Relaxed structures: UOs2

In UOs2, every U atom was replaced by Y, La or Er. Each began in the structure of UOs2, and the atoms and the lattice relaxed within its symmetry.

UOs2 (Fd-3m), spin-polarized, unstable to distortion according to a learned potential, relaxed in PBEsol (our DFT code):
{"group": "Fd-3m", "origin": 2, "cell": {"a": 7.439}, "sites": [["Os", "16d", 0, 0, 0.5], ["U", "8a", 0.125, 0.125, 0.125]]}

UOs2 (Fd-3m), spin-polarized, unstable to distortion according to a learned potential, relaxed in PBEsol+U (our DFT code):
{"group": "Fd-3m", "origin": 2, "cell": {"a": 7.439}, "sites": [["Os", "16d", 0, 0, 0.5], ["U", "8a", 0.125, 0.125, 0.125]]}

UOs2 (Fd-3m), spin-polarized, unstable to distortion according to a learned potential, relaxed in r2SCAN (VASP) (doubtful):
{"group": "Fd-3m", "origin": 2, "cell": {"a": 7.523}, "sites": [["Os", "16d", 0, 0, 0.5], ["U", "8a", 0.125, 0.125, 0.125]]}

YOs2 (Fd-3m), relaxed in PBEsol+U (our DFT code):
{"group": "Fd-3m", "origin": 2, "cell": {"a": 7.5}, "sites": [["Os", "16d", 0, 0, 0.5], ["Y", "8a", 0.125, 0.125, 0.125]]}

YOs2 (Fd-3m), relaxed in r2SCAN (VASP):
{"group": "Fd-3m", "origin": 2, "cell": {"a": 7.548}, "sites": [["Os", "16d", 0, 0, 0.5], ["Y", "8a", 0.125, 0.125, 0.125]]}

LaOs2 (Fd-3m), unstable to distortion according to a learned potential, relaxed in PBEsol+U (our DFT code):
{"group": "Fd-3m", "origin": 2, "cell": {"a": 7.66}, "sites": [["La", "8a", 0.125, 0.125, 0.125], ["Os", "16d", 0, 0, 0.5]]}

ErOs2 (Fd-3m), spin-polarized, relaxed in PBEsol+U (our DFT code):
{"group": "Fd-3m", "origin": 2, "cell": {"a": 7.462}, "sites": [["Er", "8a", 0.125, 0.125, 0.125], ["Os", "16d", 0, 0, 0.5]]}

ErOs2 (Fd-3m), spin-polarized, relaxed in r2SCAN (VASP):
{"group": "Fd-3m", "origin": 2, "cell": {"a": 7.505}, "sites": [["Er", "8a", 0.125, 0.125, 0.125], ["Os", "16d", 0, 0, 0.5]]}

LaOs2 (Fd-3m), held on the lattice of UOs2, relaxed in PBEsol (our DFT code):
{"group": "Fd-3m", "origin": 2, "cell": {"a": 7.439}, "sites": [["La", "8a", 0.125, 0.125, 0.125], ["Os", "16d", 0, 0, 0.5]]}

LaOs2 (Fd-3m), held on the lattice of UOs2, relaxed in PBEsol+U (our DFT code):
{"group": "Fd-3m", "origin": 2, "cell": {"a": 7.439}, "sites": [["La", "8a", 0.125, 0.125, 0.125], ["Os", "16d", 0, 0, 0.5]]}

LaOs2 (Fd-3m), held on the lattice of UOs2, relaxed in r2SCAN (VASP):
{"group": "Fd-3m", "origin": 2, "cell": {"a": 7.523}, "sites": [["La", "8a", 0.125, 0.125, 0.125], ["Os", "16d", 0, 0, 0.5]]}
